Relaxed structures: BeZnS2

Films of BeZnS2 with (010) faces were cut to different thicknesses. Each has the bulk's composition, and bare surfaces. Indices refer to the conventional cell of the ordered crystal (Cm). On the cubic axes of the simpler crystal in which Be and Zn aren't told apart, (010) is of the type {110}. The in-plane lattice was held at the bulk's, and all atoms relaxed.

BeZnS2 (Cm), relaxed in HSE06:
{"group": "Cm", "cell": {"a": 11.997, "b": 3.614, "c": 6.335, "beta": 99.48}, "sites": [["Be", "2a", 0.2486, 0.5, 0.2483], ["Be", "2a", 0.492, 0, 0.484], ["S", "2a", 0.1705, 0.5, 0.5243], ["S", "2a", 0.1969, 0, 0.0774], ["S", "2a", 0.4277, 0.5, 0.3216], ["S", "2a", 0.4393, 0, 0.7827], ["Zn", "2a", 0.2429, 0, 0.7331], ["Zn", "2a", 0.5, 0.5, 0.0001]]}

BeZnS2 (Cm), relaxed in PBEsol:
{"group": "Cm", "cell": {"a": 11.909, "b": 3.589, "c": 6.274, "beta": 99.56}, "sites": [["Be", "2a", 0.2484, 0.5, 0.2474], ["Be", "2a", 0.4923, 0, 0.4838], ["S", "2a", 0.1712, 0.5, 0.526], ["S", "2a", 0.1961, 0, 0.0761], ["S", "2a", 0.428, 0.5, 0.3207], ["S", "2a", 0.4389, 0, 0.7839], ["Zn", "2a", 0.2431, 0, 0.7337], ["Zn", "2a", 0.4997, 0.5, 0.9997]]}

BeZnS2 (Cm), relaxed in r2SCAN+D4:
{"group": "Cm", "cell": {"a": 11.939, "b": 3.597, "c": 6.295, "beta": 99.55}, "sites": [["Be", "2a", 0.2484, 0.5, 0.2475], ["Be", "2a", 0.4923, 0, 0.4843], ["S", "2a", 0.1713, 0.5, 0.5262], ["S", "2a", 0.196, 0, 0.0756], ["S", "2a", 0.4281, 0.5, 0.3203], ["S", "2a", 0.4389, 0, 0.7841], ["Zn", "2a", 0.2431, 0, 0.7338], ["Zn", "2a", 0.4997, 0.5, 0.9996]]}

The (010) surface of BeZnS2 (Cm), 3.6 Å film, relaxed in HSE06:
16
Lattice="6.3354 0.0057 0 -1.9868 11.8315 0 0 0 14.7944" pbc="T T F"
S 5.402 3.778 6.207
S 1.42 0.721 6.251
S 3.325 6.985 6.572
S 1.503 9.867 6.6
Zn 1.01 2.851 6.903
Zn 5.194 5.827 7.143
Be 1.11 11.802 7.086
Be 3.119 8.862 7.311
Be 4.112 2.946 7.483
Be 2.103 5.886 7.708
Zn 4.201 11.742 7.651
Zn 0.017 8.767 7.892
S 4.319 1.069 8.223
S 2.497 3.951 8.195
S 0.426 6.637 8.543
S 4.408 9.694 8.588

The (010) surface of BeZnS2 (Cm), 3.6 Å film, relaxed in PBEsol:
16
Lattice="6.2742 0 0 -1.9783 11.7435 0 0 0 14.7944" pbc="T T F"
S 1.398 0.73 6.238
S 5.359 3.754 6.22
S 3.294 6.916 6.55
S 1.472 9.784 6.562
Zn 0.996 2.827 6.939
Be 1.084 11.707 7.089
Zn 5.14 5.78 7.163
Be 3.082 8.789 7.298
Be 4.071 2.917 7.497
Zn 4.151 11.652 7.631
Be 2.073 5.836 7.706
Zn 0.007 8.699 7.855
S 4.283 1.044 8.244
S 2.461 3.912 8.233
S 0.409 6.602 8.556
S 4.37 9.626 8.575

The (010) surface of BeZnS2 (Cm), 3.6 Å film, relaxed in r2SCAN:
16
Lattice="6.3166 0.0008 0 -1.9902 11.8167 0 0 0 14.7944" pbc="T T F"
S 5.394 3.777 6.229
S 1.407 0.735 6.25
S 3.317 6.959 6.567
S 1.483 9.845 6.578
Zn 1.001 2.845 6.93
Be 1.093 11.78 7.08
Zn 5.178 5.819 7.153
Be 3.104 8.845 7.292
Be 4.1 2.936 7.502
Zn 4.183 11.728 7.642
Be 2.089 5.872 7.714
Zn 0.006 8.753 7.864
S 4.313 1.05 8.228
S 2.478 3.937 8.217
S 0.412 6.644 8.544
S 4.399 9.686 8.565

The (010) surface of BeZnS2 (Cm), 3.6 Å film, relaxed in r2SCAN+D4:
16
Lattice="6.295 0.0012 0 -1.9827 11.7737 0 0 0 14.7944" pbc="T T F"
S 1.402 0.732 6.24
S 5.373 3.763 6.222
S 3.305 6.932 6.558
S 1.478 9.808 6.567
Zn 1 2.837 6.929
Be 1.092 11.739 7.077
Zn 5.163 5.799 7.154
Be 3.095 8.812 7.29
Be 4.087 2.926 7.504
Zn 4.171 11.686 7.641
Be 2.083 5.852 7.718
Zn 0.008 8.724 7.865
S 4.296 1.045 8.237
S 2.47 3.921 8.227
S 0.41 6.619 8.554
S 4.381 9.65 8.573

The (010) surface of BeZnS2 (Cm), 5.4 Å film, relaxed in HSE06:
24
Lattice="6.3354 0.0057 0 -1.9868 11.8315 0 0 0 16.5888" pbc="T T F"
S 1.365 0.696 6.318
S 5.275 3.621 6.442
S 1.417 9.836 6.361
S 3.134 6.861 6.472
Zn 1.057 2.884 6.77
Zn 5.129 5.846 6.772
Be 3.086 8.838 6.89
Be 1.16 11.775 6.875
Zn 0.205 0.107 8.294
S 4.301 0.91 8.294
Be 4.389 3.08 8.294
S 2.438 3.958 8.294
Be 2.324 6.115 8.294
S 0.302 6.709 8.294
Zn 0.324 9.033 8.294
S 4.369 9.614 8.294
Be 3.086 8.838 9.699
Be 1.16 11.775 9.714
Zn 1.057 2.884 9.818
Zn 5.129 5.846 9.817
S 5.275 3.621 10.146
S 3.134 6.861 10.116
S 1.417 9.836 10.227
S 1.365 0.696 10.27

The (010) surface of BeZnS2 (Cm), 5.4 Å film, relaxed in PBEsol:
24
Lattice="6.2742 0 0 -1.9783 11.7435 0 0 0 16.5888" pbc="T T F"
S 1.331 0.69 6.318
S 5.215 3.592 6.438
S 1.384 9.75 6.358
S 3.103 6.795 6.466
Zn 1.024 2.851 6.816
Zn 5.073 5.792 6.818
Be 3.057 8.767 6.904
Be 1.132 11.683 6.889
Zn 0.216 0.121 8.294
S 4.273 0.904 8.294
Be 4.35 3.056 8.294
S 2.41 3.925 8.294
Be 2.312 6.068 8.294
S 0.303 6.675 8.294
Zn 0.334 8.98 8.294
S 4.343 9.554 8.294
Be 3.057 8.767 9.685
Be 1.132 11.683 9.7
Zn 1.024 2.851 9.772
Zn 5.073 5.792 9.771
S 3.103 6.795 10.123
S 5.215 3.592 10.151
S 1.384 9.75 10.231
S 1.331 0.69 10.27

The (010) surface of BeZnS2 (Cm), 5.4 Å film, relaxed in r2SCAN:
24
Lattice="6.3166 0.0008 0 -1.9902 11.8167 0 0 0 16.5888" pbc="T T F"
S 1.344 0.701 6.321
S 5.261 3.621 6.439
S 1.399 9.813 6.362
S 3.137 6.842 6.467
Zn 1.037 2.873 6.794
Zn 5.115 5.832 6.794
Be 3.08 8.823 6.883
Be 1.141 11.756 6.868
Zn 0.203 0.112 8.294
S 4.291 0.9 8.294
Be 4.373 3.07 8.294
S 2.419 3.944 8.294
Be 2.318 6.104 8.294
S 0.298 6.712 8.294
Zn 0.319 9.027 8.294
S 4.36 9.608 8.294
Be 3.08 8.823 9.706
Be 1.141 11.756 9.721
Zn 1.037 2.873 9.795
Zn 5.115 5.832 9.795
S 5.261 3.621 10.15
S 3.137 6.842 10.122
S 1.399 9.813 10.227
S 1.344 0.701 10.267

The (010) surface of BeZnS2 (Cm), 5.4 Å film, relaxed in r2SCAN+D4:
24
Lattice="6.295 0.0012 0 -1.9827 11.7737 0 0 0 16.5888" pbc="T T F"
S 1.335 0.696 6.319
S 5.239 3.605 6.437
S 1.393 9.776 6.358
S 3.124 6.815 6.464
Zn 1.035 2.865 6.793
Zn 5.101 5.812 6.793
Be 3.073 8.792 6.882
Be 1.138 11.715 6.866
Zn 0.204 0.115 8.294
S 4.275 0.897 8.294
Be 4.358 3.058 8.294
S 2.411 3.93 8.294
Be 2.313 6.082 8.294
S 0.299 6.688 8.294
Zn 0.322 8.998 8.294
S 4.347 9.573 8.294
Be 3.073 8.792 9.707
Be 1.138 11.715 9.722
Zn 1.035 2.865 9.795
Zn 5.101 5.812 9.795
S 3.124 6.815 10.124
S 5.239 3.605 10.152
S 1.393 9.776 10.23
S 1.335 0.696 10.27

The (010) surface of BeZnS2 (Cm), 7.2 Å film, relaxed in HSE06:
32
Lattice="6.3354 0.0057 0 -1.9868 11.8315 0 0 0 18.3831" pbc="T T F"
S 1.343 0.673 6.255
S 5.251 3.609 6.394
S 1.443 9.841 6.365
S 3.161 6.87 6.488
Zn 1.006 2.843 6.799
Zn 5.121 5.811 6.864
Be 1.106 11.759 6.925
Be 3.074 8.823 6.996
Zn 0.105 0.074 8.122
Be 4.329 3.042 8.171
S 2.402 3.934 8.247
Be 2.316 6.071 8.219
Zn 0.277 9.014 8.186
S 4.233 0.9 8.322
S 0.312 6.693 8.314
S 4.338 9.591 8.394
S 5.332 3.676 9.989
S 1.305 0.777 10.069
S 3.239 6.815 10.062
S 1.409 9.85 10.136
Be 3.309 0.156 10.164
Zn 1.271 3.099 10.197
Be 3.336 8.958 10.212
Zn -0.888 5.99 10.261
Be 4.067 2.907 11.387
Be 2.099 5.843 11.458
Zn 4.128 11.727 11.519
Zn 0.013 8.758 11.584
S 4.155 0.954 11.895
S 2.436 3.925 12.018
S 4.258 9.524 11.989
S 0.349 6.589 12.128

The (010) surface of BeZnS2 (Cm), 7.2 Å film, relaxed in PBEsol:
32
Lattice="6.2742 0 0 -1.9783 11.7435 0 0 0 18.3831" pbc="T T F"
S 1.307 0.67 6.27
S 5.197 3.58 6.401
S 1.401 9.753 6.362
S 3.128 6.802 6.48
Zn 0.976 2.809 6.858
Zn 5.06 5.755 6.908
Be 1.074 11.663 6.949
Be 3.035 8.749 7.008
Zn 0.115 0.085 8.145
Be 4.297 3.019 8.187
Be 2.299 6.024 8.223
Zn 0.275 8.954 8.193
S 4.204 0.89 8.334
S 2.375 3.899 8.264
S 0.305 6.654 8.319
S 4.303 9.528 8.394
S 5.292 3.656 9.99
S 3.215 6.761 10.049
S 1.294 0.782 10.064
S 1.386 9.771 10.119
Be 3.288 0.152 10.16
Zn 1.264 3.082 10.191
Zn -0.874 5.957 10.239
Be 3.308 8.891 10.196
Be 4.024 2.877 11.376
Be 2.063 5.791 11.434
Zn -0.013 8.68 11.526
Zn 4.071 11.627 11.475
S 4.117 0.93 11.903
S 2.391 3.882 12.021
S 4.208 9.452 11.982
S 0.318 6.542 12.114

The (010) surface of BeZnS2 (Cm), 7.2 Å film, relaxed in r2SCAN:
32
Lattice="6.3166 0.0008 0 -1.9902 11.8167 0 0 0 18.3831" pbc="T T F"
S 1.323 0.679 6.263
S 5.241 3.61 6.394
S 1.418 9.816 6.363
S 3.16 6.849 6.482
Zn 0.989 2.831 6.826
Zn 5.104 5.797 6.88
Be 1.089 11.739 6.92
Be 3.064 8.807 6.985
Zn 0.109 0.079 8.132
Be 4.319 3.035 8.173
Be 2.305 6.058 8.215
Zn 0.268 9.004 8.187
S 4.229 0.89 8.318
S 2.384 3.919 8.253
S 0.301 6.693 8.314
S 4.328 9.585 8.385
S 5.323 3.677 9.999
S 1.296 0.784 10.069
S 3.234 6.799 10.065
S 1.389 9.827 10.13
Be 3.3 0.15 10.168
Zn 1.263 3.096 10.196
Be 3.324 8.943 10.21
Zn -0.886 5.988 10.251
Be 4.059 2.899 11.399
Be 2.084 5.831 11.464
Zn 4.109 11.705 11.503
Zn -0.006 8.74 11.557
S 4.155 0.94 11.902
S 2.413 3.908 12.02
S 4.246 9.519 11.989
S 0.327 6.588 12.12

The (010) surface of BeZnS2 (Cm), 7.2 Å film, relaxed in r2SCAN+D4:
32
Lattice="6.295 0.0012 0 -1.9827 11.7737 0 0 0 18.3831" pbc="T T F"
S 1.315 0.676 6.262
S 5.219 3.594 6.395
S 1.414 9.78 6.36
S 3.146 6.821 6.481
Zn 0.987 2.823 6.83
Zn 5.089 5.777 6.884
Be 1.086 11.698 6.92
Be 3.055 8.775 6.985
Zn 0.11 0.081 8.133
Be 4.305 3.024 8.176
Be 2.299 6.037 8.218
Zn 0.27 8.974 8.186
S 4.214 0.888 8.322
S 2.377 3.905 8.259
S 0.301 6.669 8.319
S 4.314 9.55 8.387
S 5.305 3.663 9.996
S 1.292 0.782 10.064
S 3.222 6.774 10.062
S 1.385 9.792 10.124
Be 3.29 0.15 10.165
Zn 1.261 3.088 10.197
Be 3.314 8.91 10.207
Zn -0.882 5.968 10.25
Be 4.046 2.888 11.398
Be 2.078 5.811 11.463
Zn 4.098 11.663 11.499
Zn -0.005 8.71 11.553
S 4.137 0.934 11.902
S 2.405 3.893 12.023
S 4.227 9.481 11.988
S 0.324 6.563 12.121

The (010) surface of BeZnS2 (Cm), 9.0 Å film, relaxed in HSE06:
40
Lattice="6.3354 0.0057 0 -1.9868 11.8315 0 0 0 20.1775" pbc="T T F"
S 1.333 0.663 6.273
S 1.43 9.841 6.342
S 5.233 3.573 6.442
S 3.128 6.846 6.49
Zn 1.003 2.828 6.799
Zn 5.085 5.787 6.81
Be 1.104 11.753 6.923
Be 3.055 8.81 6.954
Zn 0.114 0.069 8.17
S 2.404 3.935 8.233
Be 2.294 6.07 8.249
S 0.288 6.685 8.237
Zn 0.263 9.004 8.171
S 4.242 0.89 8.324
Be 4.332 3.032 8.254
S 4.33 9.583 8.338
Be 3.318 0.121 10.089
S 1.308 0.769 10.089
Zn 1.244 3.104 10.089
S 5.29 3.649 10.089
Zn -0.947 5.99 10.089
S 3.182 6.808 10.089
Be 3.314 8.945 10.089
S 1.383 9.827 10.089
S 4.33 9.583 11.84
S 4.242 0.89 11.854
Be 4.332 3.032 11.923
S 2.404 3.935 11.944
Be 2.294 6.07 11.928
S 0.288 6.685 11.941
Zn 0.114 0.069 12.008
Zn 0.263 9.004 12.007
Be 3.055 8.81 13.223
Be 1.104 11.753 13.255
Zn 1.003 2.828 13.379
Zn 5.085 5.787 13.367
S 5.233 3.573 13.736
S 3.128 6.846 13.688
S 1.43 9.841 13.836
S 1.333 0.663 13.905

The (010) surface of BeZnS2 (Cm), 9.0 Å film, relaxed in PBEsol:
40
Lattice="6.2742 0 0 -1.9783 11.7435 0 0 0 20.1775" pbc="T T F"
S 1.301 0.656 6.291
S 1.387 9.751 6.349
S 5.177 3.548 6.457
S 3.093 6.782 6.493
Zn 0.972 2.795 6.864
Zn 5.027 5.735 6.868
Be 3.017 8.741 6.981
Be 1.076 11.657 6.953
Zn 0.12 0.075 8.189
Zn 0.26 8.941 8.189
S 4.211 0.882 8.338
Be 4.291 3.008 8.269
S 2.374 3.901 8.256
Be 2.275 6.021 8.261
S 0.281 6.643 8.256
S 4.294 9.518 8.349
Be 3.294 0.115 10.089
S 1.293 0.763 10.089
Zn 1.226 3.076 10.089
S 5.242 3.627 10.089
Zn -0.938 5.951 10.089
S 3.154 6.751 10.089
Be 3.288 8.876 10.089
S 1.362 9.746 10.089
S 4.211 0.882 11.839
S 4.294 9.518 11.829
Be 4.291 3.008 11.909
S 2.374 3.901 11.921
Be 2.275 6.021 11.916
S 0.281 6.643 11.922
Zn 0.12 0.075 11.989
Zn 0.26 8.941 11.989
Be 3.017 8.741 13.197
Be 1.076 11.657 13.224
Zn 0.972 2.795 13.314
Zn 5.027 5.735 13.309
S 5.177 3.548 13.721
S 3.093 6.782 13.685
S 1.387 9.751 13.828
S 1.301 0.656 13.886

The (010) surface of BeZnS2 (Cm), 9.0 Å film, relaxed in r2SCAN:
40
Lattice="6.3166 0.0008 0 -1.9902 11.8167 0 0 0 20.1775" pbc="T T F"
S 1.317 0.665 6.278
S 1.402 9.813 6.335
S 5.229 3.577 6.444
S 3.127 6.834 6.481
Zn 0.989 2.816 6.82
Zn 5.072 5.776 6.829
Be 3.046 8.802 6.944
Be 1.089 11.732 6.912
Zn 0.116 0.072 8.174
Be 4.315 3.022 8.25
S 2.382 3.919 8.241
Be 2.283 6.056 8.244
S 0.278 6.685 8.243
Zn 0.254 8.994 8.174
S 4.235 0.879 8.321
S 4.32 9.577 8.334
Be 3.306 0.114 10.089
S 1.292 0.767 10.089
Zn 1.232 3.093 10.089
S 5.276 3.648 10.089
Zn -0.944 5.986 10.089
S 3.176 6.791 10.089
Be 3.305 8.933 10.089
S 1.362 9.802 10.089
S 4.32 9.577 11.844
S 4.235 0.879 11.857
Be 4.315 3.022 11.928
S 2.382 3.919 11.936
Be 2.283 6.056 11.934
S 0.278 6.685 11.935
Zn 0.116 0.072 12.004
Zn 0.254 8.994 12.004
Be 3.046 8.802 13.234
Zn 5.072 5.776 13.349
Be 1.089 11.732 13.266
Zn 0.989 2.816 13.357
S 5.229 3.577 13.734
S 3.127 6.834 13.696
S 1.402 9.813 13.843
S 1.317 0.665 13.9

The (010) surface of BeZnS2 (Cm), 9.0 Å film, relaxed in r2SCAN+D4:
40
Lattice="6.295 0.0012 0 -1.9827 11.7737 0 0 0 20.1775" pbc="T T F"
S 1.307 0.661 6.28
S 1.398 9.778 6.343
S 5.202 3.559 6.448
S 3.114 6.804 6.485
Zn 0.986 2.81 6.828
Zn 5.058 5.754 6.835
Be 3.034 8.768 6.949
Be 1.087 11.692 6.919
Zn 0.115 0.075 8.18
S 2.376 3.906 8.247
Be 2.279 6.034 8.25
S 0.281 6.656 8.249
Zn 0.257 8.962 8.182
S 4.217 0.88 8.327
Be 4.3 3.013 8.258
S 4.305 9.542 8.339
Be 3.298 0.114 10.089
S 1.292 0.764 10.089
Zn 1.229 3.084 10.089
S 5.26 3.637 10.089
Zn -0.942 5.965 10.089
S 3.163 6.768 10.089
Be 3.296 8.9 10.089
S 1.363 9.77 10.089
S 4.305 9.542 11.838
S 4.217 0.88 11.851
Be 4.3 3.013 11.92
S 2.376 3.906 11.931
Be 2.279 6.034 11.928
S 0.281 6.656 11.929
Zn 0.115 0.075 11.998
Zn 0.257 8.962 11.996
Be 3.034 8.768 13.228
Zn 0.986 2.81 13.35
Zn 5.058 5.754 13.343
Be 1.087 11.692 13.258
S 5.202 3.559 13.729
S 3.114 6.804 13.692
S 1.398 9.778 13.834
S 1.307 0.661 13.898
